Relaxed structures: Hf3Sn2S3Se7

In Hf3Sn2S3Se7, one S atom in 9 (site 2 of 3) was replaced by Cl, As or Sb. All runs used one cell of 45 atoms, in which the atoms and the lattice relaxed.

Hf3Sn2S3Se7 (P3m1), relaxed in r2SCAN+D3(BJ):
{"group": "P3m1", "cell": {"a": 3.741, "c": 30.725}, "sites": [["Hf", "1a", 0, 0, 0.1996], ["Hf", "1a", 0, 0, 0.4039], ["Hf", "1a", 0, 0, 0.5996], ["S", "1b", "1/3", "2/3", 0.1553], ["S", "1c", "2/3", "1/3", 0.4482], ["S", "1c", "2/3", "1/3", 0.6439], ["Se", "1b", "1/3", "2/3", 0.3524], ["Se", "1b", "1/3", "2/3", 0.548], ["Se", "1b", "1/3", "2/3", 0.7446], ["Se", "1b", "1/3", "2/3", 0.9505], ["Se", "1c", "2/3", "1/3", 0.0547], ["Se", "1c", "2/3", "1/3", 0.2512], ["Se", "1c", "2/3", "1/3", 0.8487], ["Sn", "1a", 0, 0, 0.0026], ["Sn", "1a", 0, 0, 0.7967]]}

Hf3Sn2S3Se7 (P3m1), relaxed in rVV10:
{"group": "P3m1", "cell": {"a": 3.802, "c": 30.53}, "sites": [["Hf", "1a", 0, 0, 0.1995], ["Hf", "1a", 0, 0, 0.4042], ["Hf", "1a", 0, 0, 0.5997], ["S", "1b", "1/3", "2/3", 0.1548], ["S", "1c", "2/3", "1/3", 0.4489], ["S", "1c", "2/3", "1/3", 0.6444], ["Se", "1b", "1/3", "2/3", 0.3514], ["Se", "1b", "1/3", "2/3", 0.547], ["Se", "1b", "1/3", "2/3", 0.7431], ["Se", "1b", "1/3", "2/3", 0.9482], ["Se", "1c", "2/3", "1/3", 0.0562], ["Se", "1c", "2/3", "1/3", 0.2523], ["Se", "1c", "2/3", "1/3", 0.8511], ["Sn", "1a", 0, 0, 0.0022], ["Sn", "1a", 0, 0, 0.797]]}

Hf3Sn2S3Se7 (P3m1), relaxed in r2SCAN+D3(BJ)-ATM:
{"group": "P3m1", "cell": {"a": 3.746, "c": 30.948}, "sites": [["Hf", "1a", 0, 0, 0.1998], ["Hf", "1a", 0, 0, 0.4039], ["Hf", "1a", 0, 0, 0.5995], ["S", "1b", "1/3", "2/3", 0.1558], ["S", "1c", "2/3", "1/3", 0.4478], ["S", "1c", "2/3", "1/3", 0.6435], ["Se", "1b", "1/3", "2/3", 0.3527], ["Se", "1b", "1/3", "2/3", 0.5484], ["Se", "1b", "1/3", "2/3", 0.7449], ["Se", "1b", "1/3", "2/3", 0.951], ["Se", "1c", "2/3", "1/3", 0.0543], ["Se", "1c", "2/3", "1/3", 0.2509], ["Se", "1c", "2/3", "1/3", 0.8483], ["Sn", "1a", 0, 0, 0.0027], ["Sn", "1a", 0, 0, 0.7966]]}

Cl substituting for S (site 2 of 3) in Hf3Sn2S3Se7 (P3m1), 1 in 9, spin-polarized, relaxed in r2SCAN+D3(BJ):
{"group": "P31m", "cell": {"a": 6.478, "c": 30.744}, "sites": [["Cl", "1a", 0, 0, 0.5505], ["Hf", "3c", 0, 0.6445, 0.5978], ["Hf", "3c", 0, 0.6666, 0.8004], ["Hf", "3c", 0, 0.6667, 0.4001], ["S", "1a", 0, 0, 0.356], ["S", "2b", "1/3", "2/3", 0.356], ["S", "2b", "1/3", "2/3", 0.5514], ["S", "3c", 0, 0.3334, 0.8445], ["Se", "1a", 0, 0, 0.1512], ["Se", "1a", 0, 0, 0.7488], ["Se", "1a", 0, 0, 0.9451], ["Se", "2b", "1/3", "2/3", 0.1512], ["Se", "2b", "1/3", "2/3", 0.7487], ["Se", "2b", "1/3", "2/3", 0.9451], ["Se", "3c", 0, 0.3242, 0.648], ["Se", "3c", 0, "1/3", 0.0493], ["Se", "3c", 0, 0.3333, 0.2554], ["Se", "3c", 0, 0.3335, 0.4518], ["Sn", "3c", 0, "2/3", 0.2033], ["Sn", "3c", 0, "2/3", 0.9972]]}

Cl substituting for S (site 2 of 3) in Hf3Sn2S3Se7 (P3m1), 1 in 9, spin-polarized, relaxed in rVV10:
{"group": "P31m", "cell": {"a": 6.586, "c": 30.547}, "sites": [["Cl", "1a", 0, 0, 0.5497], ["Hf", "3c", 0, 0.6425, 0.5976], ["Hf", "3c", 0, 0.6666, 0.8006], ["Hf", "3c", 0, 0.6667, 0.3999], ["S", "1a", 0, 0, 0.3556], ["S", "2b", "1/3", "2/3", 0.3556], ["S", "2b", "1/3", "2/3", 0.5505], ["S", "3c", 0, 0.3334, 0.845], ["Se", "1a", 0, 0, 0.1488], ["Se", "1a", 0, 0, 0.7478], ["Se", "1a", 0, 0, 0.9437], ["Se", "2b", "1/3", "2/3", 0.1488], ["Se", "2b", "1/3", "2/3", 0.7476], ["Se", "2b", "1/3", "2/3", 0.9437], ["Se", "3c", 0, 0.3233, 0.6488], ["Se", "3c", 0, "1/3", 0.0518], ["Se", "3c", 0, "1/3", 0.2568], ["Se", "3c", 0, 0.3335, 0.4529], ["Sn", "3c", 0, "2/3", 0.2028], ["Sn", "3c", 0, "2/3", 0.9978]]}

Cl substituting for S (site 2 of 3) in Hf3Sn2S3Se7 (P3m1), 1 in 9, spin-polarized, relaxed in r2SCAN+D3(BJ)-ATM:
{"group": "P31m", "cell": {"a": 6.486, "c": 30.962}, "sites": [["Cl", "1a", 0, 0, 0.551], ["Hf", "3c", 0, 0.6437, 0.5979], ["Hf", "3c", 0, 0.6666, 0.8004], ["Hf", "3c", 0, 0.6667, 0.4001], ["S", "1a", 0, 0, 0.3563], ["S", "2b", "1/3", "2/3", 0.3563], ["S", "2b", "1/3", "2/3", 0.5516], ["S", "3c", 0, 0.3334, 0.8441], ["Se", "1a", 0, 0, 0.1516], ["Se", "1a", 0, 0, 0.7491], ["Se", "1a", 0, 0, 0.9455], ["Se", "2b", "1/3", "2/3", 0.1516], ["Se", "2b", "1/3", "2/3", 0.749], ["Se", "2b", "1/3", "2/3", 0.9455], ["Se", "3c", 0, 0.3236, 0.6477], ["Se", "3c", 0, 0.3333, 0.0489], ["Se", "3c", 0, "1/3", 0.255], ["Se", "3c", 0, 0.3334, 0.4514], ["Sn", "3c", 0, "2/3", 0.2033], ["Sn", "3c", 0, "2/3", 0.9972]]}

As substituting for S (site 2 of 3) in Hf3Sn2S3Se7 (P3m1), 1 in 9, relaxed in r2SCAN+D3(BJ):
{"group": "P31m", "cell": {"a": 6.491, "c": 30.471}, "sites": [["As", "1a", 0, 0, 0.5468], ["Hf", "3c", 0, 0.665, 0.5962], ["Hf", "3c", 0, 0.6668, 0.7988], ["Hf", "3c", 0, 0.6669, 0.4021], ["S", "1a", 0, 0, 0.3574], ["S", "2b", "1/3", "2/3", 0.3576], ["S", "2b", "1/3", "2/3", 0.5519], ["S", "3c", 0, 0.3334, 0.8434], ["Se", "1a", 0, 0, 0.1515], ["Se", "1a", 0, 0, 0.7471], ["Se", "1a", 0, 0, 0.9444], ["Se", "2b", "1/3", "2/3", 0.1515], ["Se", "2b", "1/3", "2/3", 0.747], ["Se", "2b", "1/3", "2/3", 0.9444], ["Se", "3c", 0, 0.3311, 0.6485], ["Se", "3c", 0, 0.3322, 0.454], ["Se", "3c", 0, 0.3333, 0.0492], ["Se", "3c", 0, 0.3334, 0.2564], ["Sn", "3c", 0, 0.6666, 0.204], ["Sn", "3c", 0, 0.6667, 0.9968]]}

As substituting for S (site 2 of 3) in Hf3Sn2S3Se7 (P3m1), 1 in 9, relaxed in rVV10:
{"group": "P31m", "cell": {"a": 6.595, "c": 30.353}, "sites": [["As", "1a", 0, 0, 0.5459], ["Hf", "3c", 0, 0.6651, 0.5962], ["Hf", "3c", 0, 0.6668, 0.7996], ["Hf", "3c", 0, 0.6669, 0.4011], ["S", "1a", 0, 0, 0.3561], ["S", "2b", "1/3", "2/3", 0.3563], ["S", "2b", "1/3", "2/3", 0.5516], ["S", "3c", 0, 0.3334, 0.8445], ["Se", "1a", 0, 0, 0.1491], ["Se", "1a", 0, 0, 0.7467], ["Se", "1a", 0, 0, 0.9432], ["Se", "2b", "1/3", "2/3", 0.149], ["Se", "2b", "1/3", "2/3", 0.7466], ["Se", "2b", "1/3", "2/3", 0.9432], ["Se", "3c", 0, 0.331, 0.6496], ["Se", "3c", 0, 0.3322, 0.4541], ["Se", "3c", 0, 0.3333, 0.0517], ["Se", "3c", 0, 0.3334, 0.2575], ["Sn", "3c", 0, 0.6666, 0.2034], ["Sn", "3c", 0, 0.6667, 0.9974]]}

As substituting for S (site 2 of 3) in Hf3Sn2S3Se7 (P3m1), 1 in 9, relaxed in r2SCAN+D3(BJ)-ATM:
{"group": "P31m", "cell": {"a": 6.497, "c": 30.686}, "sites": [["As", "1a", 0, 0, 0.5471], ["Hf", "3c", 0, 0.6649, 0.5962], ["Hf", "3c", 0, 0.6667, 0.7985], ["Hf", "3c", 0, 0.6669, 0.4023], ["S", "1a", 0, 0, 0.358], ["S", "2b", "1/3", "2/3", 0.3582], ["S", "2b", "1/3", "2/3", 0.5522], ["S", "3c", 0, 0.3334, 0.8428], ["Se", "1a", 0, 0, 0.1521], ["Se", "1a", 0, 0, 0.7471], ["Se", "1a", 0, 0, 0.9446], ["Se", "2b", "1/3", "2/3", 0.1521], ["Se", "2b", "1/3", "2/3", 0.747], ["Se", "2b", "1/3", "2/3", 0.9446], ["Se", "3c", 0, 0.331, 0.6481], ["Se", "3c", 0, 0.3323, 0.4539], ["Se", "3c", 0, 0.3333, 0.0488], ["Se", "3c", 0, 0.3334, 0.2562], ["Sn", "3c", 0, 0.6666, 0.2042], ["Sn", "3c", 0, "2/3", 0.9967]]}

Sb substituting for S (site 2 of 3) in Hf3Sn2S3Se7 (P3m1), 1 in 9, relaxed in r2SCAN+D3(BJ):
{"group": "P31m", "cell": {"a": 6.5, "c": 30.657}, "sites": [["Hf", "3c", 0, 0.6565, 0.5989], ["Hf", "3c", 0, 0.6667, 0.8004], ["Hf", "3c", 0, 0.6671, 0.3997], ["S", "1a", 0, 0, 0.3554], ["S", "2b", "1/3", "2/3", 0.3558], ["S", "2b", "1/3", "2/3", 0.5539], ["S", "3c", 0, 0.3334, 0.8447], ["Sb", "1a", 0, 0, 0.5402], ["Se", "1a", 0, 0, 0.151], ["Se", "1a", 0, 0, 0.7491], ["Se", "1a", 0, 0, 0.9452], ["Se", "2b", "1/3", "2/3", 0.151], ["Se", "2b", "1/3", "2/3", 0.7489], ["Se", "2b", "1/3", "2/3", 0.9452], ["Se", "3c", 0, 0.326, 0.6499], ["Se", "3c", 0, 0.3318, 0.4514], ["Se", "3c", 0, 0.3333, 0.0493], ["Se", "3c", 0, 0.3334, 0.2551], ["Sn", "3c", 0, 0.6666, 0.2031], ["Sn", "3c", 0, 0.6667, 0.9972]]}

Sb substituting for S (site 2 of 3) in Hf3Sn2S3Se7 (P3m1), 1 in 9, relaxed in rVV10:
{"group": "P31m", "cell": {"a": 6.608, "c": 30.522}, "sites": [["Hf", "3c", 0, 0.6553, 0.5992], ["Hf", "3c", 0, 0.6667, 0.8012], ["Hf", "3c", 0, 0.6673, 0.3987], ["S", "1a", 0, 0, 0.3541], ["S", "2b", "1/3", "2/3", 0.3546], ["S", "2b", "1/3", "2/3", 0.5537], ["S", "3c", 0, 0.3334, 0.8456], ["Sb", "1a", 0, 0, 0.5399], ["Se", "1a", 0, 0, 0.1483], ["Se", "1a", 0, 0, 0.7487], ["Se", "1a", 0, 0, 0.944], ["Se", "2b", "1/3", "2/3", 0.1483], ["Se", "2b", "1/3", "2/3", 0.7485], ["Se", "2b", "1/3", "2/3", 0.944], ["Se", "3c", 0, 0.3255, 0.6513], ["Se", "3c", 0, 0.3318, 0.4516], ["Se", "3c", 0, 0.3333, 0.0518], ["Se", "3c", 0, 0.3334, 0.2561], ["Sn", "3c", 0, 0.6666, 0.2022], ["Sn", "3c", 0, 0.6667, 0.9978]]}

Sb substituting for S (site 2 of 3) in Hf3Sn2S3Se7 (P3m1), 1 in 9, relaxed in r2SCAN+D3(BJ)-ATM:
{"group": "P31m", "cell": {"a": 6.508, "c": 30.868}, "sites": [["Hf", "3c", 0, 0.6567, 0.5988], ["Hf", "3c", 0, 0.6667, 0.8002], ["Hf", "3c", 0, 0.6671, 0.4], ["S", "1a", 0, 0, 0.356], ["S", "2b", "1/3", "2/3", 0.3563], ["S", "2b", "1/3", "2/3", 0.5542], ["S", "3c", 0, 0.3334, 0.8441], ["Sb", "1a", 0, 0, 0.5405], ["Se", "1a", 0, 0, 0.1515], ["Se", "1a", 0, 0, 0.7492], ["Se", "1a", 0, 0, 0.9455], ["Se", "2b", "1/3", "2/3", 0.1515], ["Se", "2b", "1/3", "2/3", 0.7491], ["Se", "2b", "1/3", "2/3", 0.9455], ["Se", "3c", 0, 0.3261, 0.6495], ["Se", "3c", 0, 0.3319, 0.4513], ["Se", "3c", 0, 0.3333, 0.0489], ["Se", "3c", 0, 0.3334, 0.2549], ["Sn", "3c", 0, 0.6666, 0.2032], ["Sn", "3c", 0, 0.6667, 0.9972]]}
